Relaxed structures: Mo2Ru3Ni

In Mo2Ru3Ni, a fraction x of the Ni atoms was replaced by Co. Every composition used one cell of 12 atoms with 2 of these sites, and the atoms and the lattice relaxed.

Mo2Ru3Ni (Cm), relaxed in r2SCAN:
{"group": "Cm", "cell": {"a": 4.714, "b": 2.721, "c": 12.889, "beta": 90.01}, "sites": [["Mo", "2a", 0.1667, 0.5, 0.4139], ["Mo", "2a", 0.1668, 0.5, 0.7592], ["Ni", "2a", 0.4999, 0.5, 0.9205], ["Ru", "2a", 0.0004, 0, 0.2403], ["Ru", "2a", 0.1671, 0.5, 0.0783], ["Ru", "2a", 0.4991, 0.5, 0.5877]]}

Mo2Ru3Ni (Cm), relaxed in PBEsol:
{"group": "Cm", "cell": {"a": 4.691, "b": 2.707, "c": 12.833, "beta": 90.01}, "sites": [["Mo", "2a", 0.1667, 0.5, 0.4141], ["Mo", "2a", 0.1667, 0.5, 0.759], ["Ni", "2a", 0.5, 0.5, 0.9201], ["Ru", "2a", 0.0004, 0, 0.2407], ["Ru", "2a", 0.1671, 0.5, 0.0785], ["Ru", "2a", 0.4992, 0.5, 0.5876]]}

Mo4Ru6CoNi (Cm), relaxed in PBEsol:
{"group": "Cm", "cell": {"a": 26.015, "b": 2.708, "c": 4.687, "beta": 100.37}, "sites": [["Co", "2a", 0.4601, 0, 0.4603], ["Mo", "2a", 0.2069, 0.5, 0.3732], ["Mo", "2a", 0.2073, 0, 0.874], ["Mo", "2a", 0.3801, 0, 0.0463], ["Mo", "2a", 0.3805, 0.5, 0.5475], ["Ni", "2a", 0.4603, 0.5, 0.9621], ["Ru", "2a", 0.0381, 0, 0.706], ["Ru", "2a", 0.0387, 0.5, 0.2046], ["Ru", "2a", 0.1202, 0.5, 0.6202], ["Ru", "2a", 0.1203, 0, 0.1206], ["Ru", "2a", 0.2934, 0.5, 0.7923], ["Ru", "2a", 0.2941, 0, 0.2928]]}

Mo2Ru3Co (Cm), spin-polarized, relaxed in r2SCAN:
{"group": "Cm", "cell": {"a": 4.711, "b": 2.717, "c": 12.949, "beta": 90.0}, "sites": [["Co", "2a", 0.4997, 0.5, 0.9214], ["Mo", "2a", 0.1667, 0.5, 0.758], ["Mo", "2a", 0.167, 0.5, 0.414], ["Ru", "2a", 0.0005, 0, 0.2408], ["Ru", "2a", 0.1672, 0.5, 0.079], ["Ru", "2a", 0.499, 0.5, 0.5868]]}

Mo2Ru3Co (Cm), spin-polarized, relaxed in PBEsol:
{"group": "Cm", "cell": {"a": 4.684, "b": 2.703, "c": 12.785, "beta": 90.01}, "sites": [["Co", "2a", 0.0002, 0, 0.9209], ["Mo", "2a", 0.1666, 0.5, 0.4142], ["Mo", "2a", 0.1667, 0.5, 0.7614], ["Ru", "2a", 0.0006, 0, 0.2406], ["Ru", "2a", 0.167, 0.5, 0.0755], ["Ru", "2a", 0.4988, 0.5, 0.5874]]}
